Relaxed structures: InGaN2

The amount of Cd in InGaN2 was varied, by putting it in place of one In atom in cells of 28 and 16 atoms. In each cell the atoms and the lattice relaxed.

Cd substituting for In in InGaN2 (R3m), 14.3% Cd, relaxed in PBEsol (VASP):
{"group": "R3", "cell": {"a": 8.835, "c": 16.677}, "sites": [["Cd", "3a", 0, 0, 0.0758], ["Ga", "3a", 0, 0, 0.5721], ["Ga", "9b", 0.0474, 0.8108, 0.2394], ["Ga", "9b", 0.143, 0.4285, 0.5718], ["In", "9b", 0.0499, 0.8099, 0.7392], ["In", "9b", 0.1429, 0.427, 0.0724], ["N", "3a", 0, 0, 0.2082], ["N", "3a", 0, 0, 0.688], ["N", "9b", 0.0481, 0.8095, 0.8691], ["N", "9b", 0.0487, 0.8091, 0.3553], ["N", "9b", 0.1389, 0.4243, 0.6858], ["N", "9b", 0.1439, 0.4286, 0.2022]]}

Cd substituting for In in InGaN2 (R3m), 25% Cd, relaxed in PBEsol (VASP):
{"group": "R3m", "cell": {"a": 6.666, "c": 16.726}, "sites": [["Cd", "3a", 0, 0, 0.5046], ["Ga", "3a", 0, 0, 0.0005], ["Ga", "9b", 0.1675, 0.3351, 0.3341], ["In", "9b", 0.1667, 0.3333, 0.8344], ["N", "3a", 0, 0, 0.116], ["N", "3a", 0, 0, 0.6352], ["N", "9b", 0.1667, 0.3334, 0.9642], ["N", "9b", 0.169, 0.338, 0.4485]]}
